Hexagonal Ti12Zn2TlSn from first principles

This crystal was derived from Ti6InGa (P-6m2; itself made from Ti3In by substitution) by replacing 50% of the Ga by Sn in an ordered pattern, then replacing Ga by Tl, then replacing In by Zn.

How was it computed?
We optimised the atoms and lattice with plane-wave PBEsol, keeping the symmetry. For comparison we relaxed it with the machine-learned potential MACE-MPA-0 and r2SCAN.

Computing times, on virtual CPUs of a shared Intel Xeon (Granite Rapids) server
Method | k-points | One run
PBEsol | 6×6×3 | 2.1 min on 1 CPU
r2SCAN | 6×6×3 | 68 s on 1 CPU
MACE-MPA-0 | n/a | under 1 s on 1 CPU
One run is the wall time to compute the 16-atom cell from scratch, at fixed geometry with those k-points, plus any analysis of its bands, orbitals and charges, which differs between methods.

The density of states is a broadened average over interpolated bands, and can be 20% or more from the value at the Fermi level itself.

Where are the atoms?
The crystal is hexagonal (P-6m2). Its primitive cell in extended XYZ format, in Å:
16
Lattice="0 4.9606 2.864 0 -4.9606 2.864 9.3798 0 0" pbc="T T T"
Ti 0.019 0.83 4.291
Ti 4.671 0.83 4.291
Ti 0.019 0.83 1.437
Ti 4.671 0.83 1.437
Ti 0.019 3.301 2.864
Ti 4.671 3.301 2.864
Ti 2.345 -2.475 4.287
Ti 7.035 -2.471 4.28
Ti 2.345 -2.475 1.441
Ti 7.035 -2.471 1.448
Ti 2.345 -0.011 2.864
Ti 7.035 -0.018 2.864
Sn 2.345 0 0
Tl 7.035 0 0
Zn 9.375 -1.654 2.864
Zn 4.694 -1.654 2.864

What is known of its stability?
At 0 K, PBEsol finds no imaginary vibration at the zone centre.

What does the calculation predict?
Property | PBEsol | MACE-MPA-0 | r2SCAN
Formation energy (eV/atom) | −0.143 | −0.107 | −0.129
Volume per atom (Å³) | 16.66 | 17.27 | 17.14
Bulk modulus (GPa) | n/a | 112 | n/a
Density of states within 0.4 eV of E_F (states/eV per atom) | 1.17 | n/a | 1.06
Highest phonon at Γ (cm⁻¹) | 272 | 195 | n/a

It has no band gap in PBEsol, and the states at the Fermi level are mainly Ti d.